Relaxed structures: Li3VO4

A uniaxial stress strained Li3VO4 along [010]. Positive strain is tensile. Indices refer to the conventional cell of the ordered crystal (P2/c). On the cubic axes of the simpler crystal in which Li and V aren't told apart, [010] is of the type <110>. The atoms and the rest of the lattice relaxed, so that the only stress is the imposed one.

Li3VO4 (P2/c), -1% uniaxial strain along [010], relaxed in HSE06 (VASP):
{"group": "P2/c", "cell": {"a": 5.015, "b": 5.754, "c": 4.894, "beta": 109.15}, "sites": [["Li", "2e", 0, 0.1295, 0.75], ["Li", "2e", 0, 0.3808, 0.25], ["Li", "2f", 0.5, 0.1375, 0.25], ["O", "4g", 0.2658, 0.1442, 0.5243], ["O", "4g", 0.2814, 0.3884, 0.9824], ["V", "2f", 0.5, 0.3345, 0.75]]}

Li3VO4 (P2/c), -1% uniaxial strain along [010], relaxed in PBEsol (VASP):
{"group": "P2/c", "cell": {"a": 5.008, "b": 5.738, "c": 4.887, "beta": 109.19}, "sites": [["Li", "2e", 0, 0.1234, 0.75], ["Li", "2e", 0, 0.3796, 0.25], ["Li", "2f", 0.5, 0.1356, 0.25], ["O", "4g", 0.2631, 0.1419, 0.5211], ["O", "4g", 0.2801, 0.3884, 0.985], ["V", "2f", 0.5, 0.3356, 0.75]]}

Li3VO4 (P2/c), -1% uniaxial strain along [010], relaxed in r2SCAN (VASP):
{"group": "P2/c", "cell": {"a": 5.003, "b": 5.74, "c": 4.892, "beta": 109.23}, "sites": [["Li", "2e", 0, 0.1205, 0.75], ["Li", "2e", 0, 0.3801, 0.25], ["Li", "2f", 0.5, 0.135, 0.25], ["O", "4g", 0.2634, 0.1421, 0.5213], ["O", "4g", 0.2796, 0.3878, 0.9852], ["V", "2f", 0.5, 0.3365, 0.75]]}

Li3VO4 (P2/c), -2% uniaxial strain along [010], relaxed in HSE06 (VASP):
{"group": "P2/c", "cell": {"a": 5.028, "b": 5.696, "c": 4.906, "beta": 109.43}, "sites": [["Li", "2e", 0, 0.1283, 0.75], ["Li", "2e", 0, 0.3799, 0.25], ["Li", "2f", 0.5, 0.1373, 0.25], ["O", "4g", 0.2652, 0.143, 0.5243], ["O", "4g", 0.2817, 0.3878, 0.9823], ["V", "2f", 0.5, 0.3349, 0.75]]}

Li3VO4 (P2/c), -2% uniaxial strain along [010], relaxed in PBEsol (VASP):
{"group": "P2/c", "cell": {"a": 5.02, "b": 5.68, "c": 4.899, "beta": 109.39}, "sites": [["Li", "2e", 0, 0.1231, 0.75], ["Li", "2e", 0, 0.379, 0.25], ["Li", "2f", 0.5, 0.1358, 0.25], ["O", "4g", 0.2627, 0.1407, 0.5212], ["O", "4g", 0.2803, 0.3878, 0.9848], ["V", "2f", 0.5, 0.3359, 0.75]]}

Li3VO4 (P2/c), -2% uniaxial strain along [010], relaxed in r2SCAN (VASP):
{"group": "P2/c", "cell": {"a": 5.018, "b": 5.682, "c": 4.904, "beta": 109.44}, "sites": [["Li", "2e", 0, 0.1219, 0.75], ["Li", "2e", 0, 0.379, 0.25], ["Li", "2f", 0.5, 0.1358, 0.25], ["O", "4g", 0.2631, 0.1409, 0.5214], ["O", "4g", 0.2798, 0.3873, 0.985], ["V", "2f", 0.5, 0.3366, 0.75]]}

Li3VO4 (P2/c), -3% uniaxial strain along [010], relaxed in HSE06 (VASP):
{"group": "P2/c", "cell": {"a": 5.042, "b": 5.638, "c": 4.919, "beta": 109.71}, "sites": [["Li", "2e", 0, 0.127, 0.75], ["Li", "2e", 0, 0.38, 0.25], ["Li", "2f", 0.5, 0.1378, 0.25], ["O", "4g", 0.2646, 0.1418, 0.5243], ["O", "4g", 0.2821, 0.3873, 0.9821], ["V", "2f", 0.5, 0.3351, 0.75]]}

Li3VO4 (P2/c), -3% uniaxial strain along [010], relaxed in PBEsol (VASP):
{"group": "P2/c", "cell": {"a": 5.033, "b": 5.622, "c": 4.911, "beta": 109.58}, "sites": [["Li", "2e", 0, 0.123, 0.75], ["Li", "2e", 0, 0.3785, 0.25], ["Li", "2f", 0.5, 0.1361, 0.25], ["O", "4g", 0.2622, 0.1396, 0.5213], ["O", "4g", 0.2804, 0.3872, 0.9847], ["V", "2f", 0.5, 0.3361, 0.75]]}

Li3VO4 (P2/c), -3% uniaxial strain along [010], relaxed in r2SCAN (VASP):
{"group": "P2/c", "cell": {"a": 5.032, "b": 5.624, "c": 4.917, "beta": 109.65}, "sites": [["Li", "2e", 0, 0.1226, 0.75], ["Li", "2e", 0, 0.3785, 0.25], ["Li", "2f", 0.5, 0.1368, 0.25], ["O", "4g", 0.2625, 0.1397, 0.5214], ["O", "4g", 0.2801, 0.3869, 0.9847], ["V", "2f", 0.5, 0.3365, 0.75]]}

Li3VO4 (P2/c), -3% uniaxial strain along [010], other dimensions held, relaxed in HSE06 (VASP):
{"group": "P2/c", "cell": {"a": 5.002, "b": 5.638, "c": 4.883, "beta": 108.88}, "sites": [["Li", "2e", 0, 0.1251, 0.75], ["Li", "2e", 0, 0.3796, 0.25], ["Li", "2f", 0.5, 0.1372, 0.25], ["O", "4g", 0.2652, 0.1416, 0.5246], ["O", "4g", 0.2806, 0.3874, 0.9847], ["V", "2f", 0.5, 0.3349, 0.75]]}

Li3VO4 (P2/c), -3% uniaxial strain along [010], other dimensions held, relaxed in PBEsol (VASP):
{"group": "P2/c", "cell": {"a": 4.995, "b": 5.622, "c": 4.875, "beta": 108.98}, "sites": [["Li", "2e", 0, 0.1218, 0.75], ["Li", "2e", 0, 0.3783, 0.25], ["Li", "2f", 0.5, 0.1356, 0.25], ["O", "4g", 0.2624, 0.1394, 0.521], ["O", "4g", 0.2791, 0.3872, 0.9868], ["V", "2f", 0.5, 0.3359, 0.75]]}

Li3VO4 (P2/c), -3% uniaxial strain along [010], other dimensions held, relaxed in r2SCAN (VASP):
{"group": "P2/c", "cell": {"a": 4.994, "b": 5.624, "c": 4.882, "beta": 109.02}, "sites": [["Li", "2e", 0, 0.1218, 0.75], ["Li", "2e", 0, 0.3773, 0.25], ["Li", "2f", 0.5, 0.1347, 0.25], ["O", "4g", 0.2629, 0.1396, 0.5215], ["O", "4g", 0.2787, 0.3867, 0.987], ["V", "2f", 0.5, 0.3367, 0.75]]}
